Relaxed structures: Ga3AlN4

In Ga3AlN4, one N atom in 16 (site 3 of 4) was replaced by C or S. All runs used one cell of 32 atoms, in which the atoms and the lattice relaxed.

C substituting for N (site 3 of 4) in Ga3AlN4 (P3m1), 1 in 16, spin-polarized, relaxed in PBE (Quantum ESPRESSO):
{"group": "P3m1", "cell": {"a": 6.405, "c": 10.451}, "sites": [["Al", "1b", "1/3", "2/3", 0.0013], ["Al", "3d", 0.3379, 0.169, 0.9982], ["C", "1a", 0, 0, 0.06], ["Ga", "1a", 0, 0, 0.247], ["Ga", "1a", 0, 0, 0.7549], ["Ga", "1b", "1/3", "2/3", 0.4991], ["Ga", "3d", 0.0013, 0.5007, 0.752], ["Ga", "3d", 0.3334, 0.1667, 0.5016], ["Ga", "3d", 0.5006, 0.0013, 0.2475], ["N", "1a", 0, 0, 0.565], ["N", "1b", "1/3", "2/3", 0.3094], ["N", "1b", "1/3", "2/3", 0.818], ["N", "3d", 0.0013, 0.5007, 0.5634], ["N", "3d", 0.3354, 0.1677, 0.3135], ["N", "3d", 0.3362, 0.1681, 0.8154], ["N", "3d", 0.5, 0.0001, 0.0568]]}

S substituting for N (site 3 of 4) in Ga3AlN4 (P3m1), 1 in 16, relaxed in PBE (Quantum ESPRESSO):
{"group": "P3m1", "cell": {"a": 6.486, "c": 10.575}, "sites": [["Al", "1b", "1/3", "2/3", 0.0012], ["Al", "3d", 0.3827, 0.1914, 0.9885], ["Ga", "1a", 0, 0, 0.2786], ["Ga", "1a", 0, 0, 0.7511], ["Ga", "1b", "1/3", "2/3", 0.4997], ["Ga", "3d", 0.0011, 0.5006, 0.2488], ["Ga", "3d", 0.0027, 0.5014, 0.7501], ["Ga", "3d", 0.337, 0.1685, 0.5041], ["N", "1a", 0, 0, 0.5604], ["N", "1b", "1/3", "2/3", 0.3115], ["N", "1b", "1/3", "2/3", 0.8182], ["N", "3d", 0.0021, 0.501, 0.5636], ["N", "3d", 0.0045, 0.5023, 0.0582], ["N", "3d", 0.3352, 0.1676, 0.8112], ["N", "3d", 0.3395, 0.1697, 0.3154], ["S", "1a", 0, 0, 0.0596]]}
